Monoclinic Cs2KHS2O8 from first principles

Cs2KHS2O8 was built from Cs3HSe2O8 (C2/m) by replacing 33.3% of the Cs by K in an ordered pattern, then replacing Se by S.

Method
We optimised the atoms and lattice with plane-wave HSE06 in our DFT code, keeping the symmetry. We then ran G0W0@HSE06 (VASP) on the result. For comparison we relaxed it with r2SCAN (our DFT code).

Computing times, on virtual CPUs of a shared AMD EPYC server
Method | k-points | One run
HSE06 (our DFT code) | 5×5×4 | 50 s on 4 CPUs
r2SCAN (our DFT code) | 5×5×4 | 86 s on 1 CPU
r2SCAN+D3(BJ)-ATM (our DFT code) | 5×5×4 | 57 s on 1 CPU
DD-r2SCANH+SOC (our DFT code) | 3×3×2 | 3.7 min on 4 CPUs
G0W0@HSE06 (VASP) | 2×2×2 | not given
evGW0@r2SCAN (VASP) | 2×2×2 | not given
G0W0+BSE (VASP) | 4×4×3 | not given
One run is the wall time to compute the 14-atom cell from scratch, at fixed geometry with those k-points, plus any analysis of its bands, orbitals and charges, which differs between methods. One run of DD-r2SCANH+SOC (our DFT code) leaves out the run for its permittivity. The time of a method with +BSE in its name includes its semilocal bands and screening, but not the run whose gap it borrows.

The G0W0@HSE06 gap is rough, as its basis and k-mesh aren't fully converged. The formation energy's elemental references include the S8 molecule.

Structure
data_Cs2KHS2O8
_symmetry_space_group_name_H-M 'C2/m'
_symmetry_Int_Tables_number 12
_cell_length_a 10.842
_cell_length_b 5.918
_cell_length_c 8.612
_cell_angle_alpha 90
_cell_angle_beta 115.65
_cell_angle_gamma 90
loop_
_atom_site_label
_atom_site_fract_x
_atom_site_fract_y
_atom_site_fract_z
H1 0 0.5 0
O1 0.294 0 0.2161
O2 0.3959 0 0.0169
O3 0.0053 0.2953 0.2836
S1 0.4254 0 0.2078
K1 0 0 0
Cs1 0.1962 0 0.6264

Properties
Property | HSE06 | G0W0@HSE06 | r2SCAN
Band gap (eV) | 7.13 | 8.80 | 6.28
Formation energy (eV/atom) | −1.772 | n/a | −1.859
Volume per atom (Å³) | 17.79 | n/a | 16.98
Harmonic-mean electron mass (m_e) | 0.498 | n/a | 0.492

In HSE06 the gap is direct. The self-consistent evGW0@r2SCAN in the program VASP gives a band gap of 8.63 eV. Excitons were added by the Bethe-Salpeter equation (G0W0+BSE, in VASP), on PBEsol bands moved rigidly to the gap of G0W0@HSE06. In tests, such excitons' binding energies lay up to 35% above those of published calculations. The ions are held still. In a polar crystal their screening weakens the real binding, at times severalfold if it is well under 1 eV. The equation's k-mesh and limited bands can put its refractive index 5% off, or 10% near the absorption edge. Too narrow a borrowed gap puts the excitons too low by as much, and an index too high. In G0W0+BSE, the lowest direct exciton's binding energy is 1.44 eV and the mean refractive index at 589 nm is 1.55. The binding energy counts from the smallest direct gap, and that exciton is dark or weak.

Stability
At 0 K, PBEsol in our DFT code finds it unstable, with imaginary vibration at the zone centre (down to 60i cm⁻¹).